Relaxed structures: Fe2CoNi

Films of Fe2CoNi with (100) faces were cut to different thicknesses. Each has the bulk's composition, and bare surfaces. Indices refer to the conventional cell of the ordered crystal (Pmma). On the tetragonal axes of the simpler crystal in which Co and Ni aren't told apart, (100) is of the type {110}. The in-plane lattice was held at the bulk's, and all atoms relaxed.

The (100) surface of Fe2CoNi (Pmma), 3.5 Å film, spin-polarized, relaxed in PBEsol (VASP):
8
Lattice="3.4726 0 0 0 7.039 0 0 0 14.7564" pbc="T T F"
Fe 0 0.834 6.427
Ni 1.736 2.648 6.558
Fe 0 4.479 6.552
Co 1.736 6.177 6.583
Co 1.736 0.862 8.174
Fe 0 2.56 8.205
Ni 1.736 4.391 8.198
Fe 0 6.205 8.329

The (100) surface of Fe2CoNi (Pmma), 5.3 Å film, spin-polarized, relaxed in PBEsol (VASP):
12
Lattice="3.4726 0 0 0 7.039 0 0 0 16.5127" pbc="T T F"
Fe 0 0.869 6.54
Fe 0 4.42 6.508
Co 1.736 6.156 6.489
Ni 1.736 2.648 6.556
Co 1.736 0.846 8.256
Fe 0 2.65 8.256
Ni 1.736 4.421 8.256
Fe 0 6.145 8.256
Fe 0 0.869 9.973
Ni 1.736 2.648 9.957
Fe 0 4.42 10.005
Co 1.736 6.156 10.023

The (100) surface of Fe2CoNi (Pmma), 7.0 Å film, spin-polarized, relaxed in PBEsol (VASP):
16
Lattice="3.4726 0 0 0 7.039 0 0 0 18.2691" pbc="T T F"
Fe 0 0.851 6.525
Ni 1.736 2.656 6.539
Fe 0 4.443 6.507
Co 1.736 6.153 6.521
Co 1.736 0.876 8.245
Fe 0 2.646 8.241
Ni 1.736 4.4 8.259
Fe 0 6.147 8.288
Fe 0 0.892 9.981
Ni 1.736 2.639 10.01
Fe 0 4.393 10.029
Co 1.736 6.163 10.024
Co 1.736 0.886 11.748
Ni 1.736 4.382 11.73
Fe 0 6.188 11.744
Fe 0 2.596 11.762
